Relaxed structures: IrSn2

In IrSn2, every Ir atom was replaced by Ga, Ag, Pt or Au. Each began in the structure of IrSn2, and the atoms and the lattice relaxed within its symmetry.

IrSn2 (Fm-3m), relaxed in PW91 (VASP):
{"group": "Fm-3m", "cell": {"a": 6.44}, "sites": [["Ir", "4a", 0, 0, 0], ["Sn", "8c", 0.25, 0.25, 0.25]]}

GaSn2 (Fm-3m), relaxed in PBEsol (our DFT code):
{"group": "Fm-3m", "cell": {"a": 6.793}, "sites": [["Ga", "4a", 0, 0, 0], ["Sn", "8c", 0.25, 0.25, 0.25]]}

GaSn2 (Fm-3m), relaxed in PW91 (VASP):
{"group": "Fm-3m", "cell": {"a": 6.927}, "sites": [["Ga", "4a", 0, 0, 0], ["Sn", "8c", 0.25, 0.25, 0.25]]}

GaSn2 (Fm-3m), relaxed in r2SCAN (our DFT code):
{"group": "Fm-3m", "cell": {"a": 6.838}, "sites": [["Ga", "4a", 0, 0, 0], ["Sn", "8c", 0.25, 0.25, 0.25]]}

AgSn2 (Fm-3m), relaxed in PBEsol (our DFT code):
{"group": "Fm-3m", "cell": {"a": 6.679}, "sites": [["Ag", "4a", 0, 0, 0], ["Sn", "8c", 0.25, 0.25, 0.25]]}

AgSn2 (Fm-3m), relaxed in PW91 (VASP):
{"group": "Fm-3m", "cell": {"a": 6.806}, "sites": [["Ag", "4a", 0, 0, 0], ["Sn", "8c", 0.25, 0.25, 0.25]]}

PtSn2 (Fm-3m), relaxed in PW91 (VASP):
{"group": "Fm-3m", "cell": {"a": 6.556}, "sites": [["Pt", "4a", 0, 0, 0], ["Sn", "8c", 0.25, 0.25, 0.25]]}

AuSn2 (Fm-3m), relaxed in PW91 (VASP):
{"group": "Fm-3m", "cell": {"a": 6.8}, "sites": [["Au", "4a", 0, 0, 0], ["Sn", "8c", 0.25, 0.25, 0.25]]}

AuSn2 (Fm-3m), held on the lattice of IrSn2, relaxed in PBEsol (our DFT code):
{"group": "Fm-3m", "cell": {"a": 6.346}, "sites": [["Au", "4a", 0, 0, 0], ["Sn", "8c", 0.25, 0.25, 0.25]]}

AuSn2 (Fm-3m), held on the lattice of IrSn2, relaxed in PW91 (VASP):
{"group": "Fm-3m", "cell": {"a": 6.44}, "sites": [["Au", "4a", 0, 0, 0], ["Sn", "8c", 0.25, 0.25, 0.25]]}

AuSn2 (Fm-3m), held on the lattice of IrSn2, relaxed in r2SCAN (our DFT code):
{"group": "Fm-3m", "cell": {"a": 6.366}, "sites": [["Au", "4a", 0, 0, 0], ["Sn", "8c", 0.25, 0.25, 0.25]]}
